Relaxed structures: Zn2PbO4

In Zn2PbO4, every Pb atom was replaced by Si or Sn. Each began in the structure of Zn2PbO4, and the atoms and the lattice relaxed within its symmetry.

Zn2PbO4 (Fd-3m), relaxed in PBEsol+U+SOC (our DFT code):
{"group": "Fd-3m", "origin": 2, "cell": {"a": 8.798}, "sites": [["O", "32e", 0.0118, 0.0118, 0.2382], ["Pb", "8b", 0.125, 0.125, 0.625], ["Zn", "16c", 0, 0, 0]]}

Zn2PbO4 (Fd-3m), relaxed in r2SCAN+rVV10 (our DFT code):
{"group": "Fd-3m", "origin": 2, "cell": {"a": 8.768}, "sites": [["O", "32e", 0.0121, 0.0121, 0.2379], ["Pb", "8b", 0.125, 0.125, 0.625], ["Zn", "16c", 0, 0, 0]]}

Zn2PbO4 (Fd-3m), relaxed in OFR2 (VASP):
{"group": "Fd-3m", "origin": 2, "cell": {"a": 8.807}, "sites": [["O", "32e", 0.0126, 0.0126, 0.2374], ["Pb", "8b", 0.125, 0.125, 0.625], ["Zn", "16c", 0, 0, 0]]}

Zn2PbO4 (Fd-3m), relaxed in HSEsol+SOC (our DFT code):
{"group": "Fd-3m", "origin": 2, "cell": {"a": 8.702}, "sites": [["O", "32e", 0.0107, 0.0107, 0.2393], ["Pb", "8b", 0.125, 0.125, 0.625], ["Zn", "16c", 0, 0, 0]]}

Zn2PbO4 (Fd-3m), relaxed in AM05 (SIESTA):
{"group": "Fd-3m", "origin": 2, "cell": {"a": 8.842}, "sites": [["O", "32e", 0.0137, 0.0137, 0.2363], ["Pb", "8b", 0.125, 0.125, 0.625], ["Zn", "16c", 0, 0, 0]]}

Zn2SiO4 (Fd-3m), relaxed in r2SCAN (our DFT code):
{"group": "Fd-3m", "origin": 2, "cell": {"a": 8.143}, "sites": [["O", "32e", 0.0073, 0.0073, 0.7427], ["Si", "8b", 0.125, 0.125, 0.625], ["Zn", "16c", 0, 0, 0]]}

Zn2SiO4 (Fd-3m), relaxed in PBEsol+U+SOC (our DFT code):
{"group": "Fd-3m", "origin": 2, "cell": {"a": 8.154}, "sites": [["O", "32e", 0.007, 0.007, 0.743], ["Si", "8b", 0.125, 0.125, 0.625], ["Zn", "16c", 0, 0, 0]]}

Zn2SiO4 (Fd-3m), relaxed in r2SCAN+rVV10 (our DFT code):
{"group": "Fd-3m", "origin": 2, "cell": {"a": 8.123}, "sites": [["O", "32e", 0.0072, 0.0072, 0.7428], ["Si", "8b", 0.125, 0.125, 0.625], ["Zn", "16c", 0, 0, 0]]}

Zn2SiO4 (Fd-3m), relaxed in OFR2 (VASP):
{"group": "Fd-3m", "origin": 2, "cell": {"a": 8.161}, "sites": [["O", "32e", 0.0068, 0.0068, 0.7432], ["Si", "8b", 0.125, 0.125, 0.625], ["Zn", "16c", 0, 0, 0]]}

Zn2SiO4 (Fd-3m), relaxed in HSE06 (our DFT code):
{"group": "Fd-3m", "origin": 2, "cell": {"a": 8.153}, "sites": [["O", "32e", 0.0076, 0.0076, 0.7424], ["Si", "8b", 0.125, 0.125, 0.625], ["Zn", "16c", 0, 0, 0]]}

Zn2SiO4 (Fd-3m), relaxed in HSEsol+SOC (our DFT code):
{"group": "Fd-3m", "origin": 2, "cell": {"a": 8.085}, "sites": [["O", "32e", 0.007, 0.007, 0.7429], ["Si", "8b", 0.125, 0.125, 0.625], ["Zn", "16c", 0, 0, 0]]}

Zn2SiO4 (Fd-3m), relaxed in AM05 (SIESTA):
{"group": "Fd-3m", "origin": 2, "cell": {"a": 8.151}, "sites": [["O", "32e", 0.0063, 0.0063, 0.7437], ["Si", "8b", 0.125, 0.125, 0.625], ["Zn", "16c", 0, 0, 0]]}

Zn2SnO4 (Fd-3m), relaxed in PBEsol+U+SOC (our DFT code):
{"group": "Fd-3m", "origin": 2, "cell": {"a": 8.645}, "sites": [["O", "32e", 0.0071, 0.0071, 0.2429], ["Sn", "8b", 0.125, 0.125, 0.625], ["Zn", "16c", 0, 0, 0]]}

Zn2SnO4 (Fd-3m), relaxed in r2SCAN+rVV10 (our DFT code):
{"group": "Fd-3m", "origin": 2, "cell": {"a": 8.614}, "sites": [["O", "32e", 0.0071, 0.0071, 0.2429], ["Sn", "8b", 0.125, 0.125, 0.625], ["Zn", "16c", 0, 0, 0]]}

Zn2SnO4 (Fd-3m), relaxed in OFR2 (VASP):
{"group": "Fd-3m", "origin": 2, "cell": {"a": 8.648}, "sites": [["O", "32e", 0.0075, 0.0075, 0.2425], ["Sn", "8b", 0.125, 0.125, 0.625], ["Zn", "16c", 0, 0, 0]]}

Zn2SnO4 (Fd-3m), relaxed in HSE06 (our DFT code):
{"group": "Fd-3m", "origin": 2, "cell": {"a": 8.648}, "sites": [["O", "32e", 0.0062, 0.0062, 0.2438], ["Sn", "8b", 0.125, 0.125, 0.625], ["Zn", "16c", 0, 0, 0]]}

Zn2SnO4 (Fd-3m), relaxed in HSEsol+SOC (our DFT code):
{"group": "Fd-3m", "origin": 2, "cell": {"a": 8.567}, "sites": [["O", "32e", 0.0066, 0.0066, 0.2434], ["Sn", "8b", 0.125, 0.125, 0.625], ["Zn", "16c", 0, 0, 0]]}

Zn2SnO4 (Fd-3m), relaxed in AM05 (SIESTA):
{"group": "Fd-3m", "origin": 2, "cell": {"a": 8.673}, "sites": [["O", "32e", 0.0085, 0.0085, 0.2415], ["Sn", "8b", 0.125, 0.125, 0.625], ["Zn", "16c", 0, 0, 0]]}

Zn2SnO4 (Fd-3m), held on the lattice of Zn2PbO4, relaxed in r2SCAN (our DFT code):
{"group": "Fd-3m", "origin": 2, "cell": {"a": 8.797}, "sites": [["O", "32e", 0.0063, 0.0063, 0.2437], ["Sn", "8b", 0.125, 0.125, 0.625], ["Zn", "16c", 0, 0, 0]]}

Zn2SnO4 (Fd-3m), held on the lattice of Zn2PbO4, relaxed in PBEsol (VASP):
{"group": "Fd-3m", "origin": 2, "cell": {"a": 8.806}, "sites": [["O", "32e", 0.0069, 0.0069, 0.2431], ["Sn", "8b", 0.125, 0.125, 0.625], ["Zn", "16c", 0, 0, 0]]}

Zn2SnO4 (Fd-3m), held on the lattice of Zn2PbO4, relaxed in PBEsol+U+SOC (our DFT code):
{"group": "Fd-3m", "origin": 2, "cell": {"a": 8.798}, "sites": [["O", "32e", 0.0066, 0.0066, 0.2434], ["Sn", "8b", 0.125, 0.125, 0.625], ["Zn", "16c", 0, 0, 0]]}

Zn2SnO4 (Fd-3m), held on the lattice of Zn2PbO4, relaxed in r2SCAN+rVV10 (our DFT code):
{"group": "Fd-3m", "origin": 2, "cell": {"a": 8.768}, "sites": [["O", "32e", 0.0065, 0.0065, 0.2435], ["Sn", "8b", 0.125, 0.125, 0.625], ["Zn", "16c", 0, 0, 0]]}

Zn2SnO4 (Fd-3m), held on the lattice of Zn2PbO4, relaxed in OFR2 (VASP):
{"group": "Fd-3m", "origin": 2, "cell": {"a": 8.807}, "sites": [["O", "32e", 0.007, 0.007, 0.243], ["Sn", "8b", 0.125, 0.125, 0.625], ["Zn", "16c", 0, 0, 0]]}

Zn2SnO4 (Fd-3m), held on the lattice of Zn2PbO4, relaxed in HSE06 (our DFT code):
{"group": "Fd-3m", "origin": 2, "cell": {"a": 8.793}, "sites": [["O", "32e", 0.0056, 0.0056, 0.2444], ["Sn", "8b", 0.125, 0.125, 0.625], ["Zn", "16c", 0, 0, 0]]}

Zn2SnO4 (Fd-3m), held on the lattice of Zn2PbO4, relaxed in HSEsol+SOC (our DFT code):
{"group": "Fd-3m", "origin": 2, "cell": {"a": 8.703}, "sites": [["O", "32e", 0.0061, 0.0061, 0.2439], ["Sn", "8b", 0.125, 0.125, 0.625], ["Zn", "16c", 0, 0, 0]]}

Zn2SnO4 (Fd-3m), held on the lattice of Zn2PbO4, relaxed in AM05 (SIESTA):
{"group": "Fd-3m", "origin": 2, "cell": {"a": 8.84}, "sites": [["O", "32e", 0.0081, 0.0081, 0.2419], ["Sn", "8b", 0.125, 0.125, 0.625], ["Zn", "16c", 0, 0, 0]]}
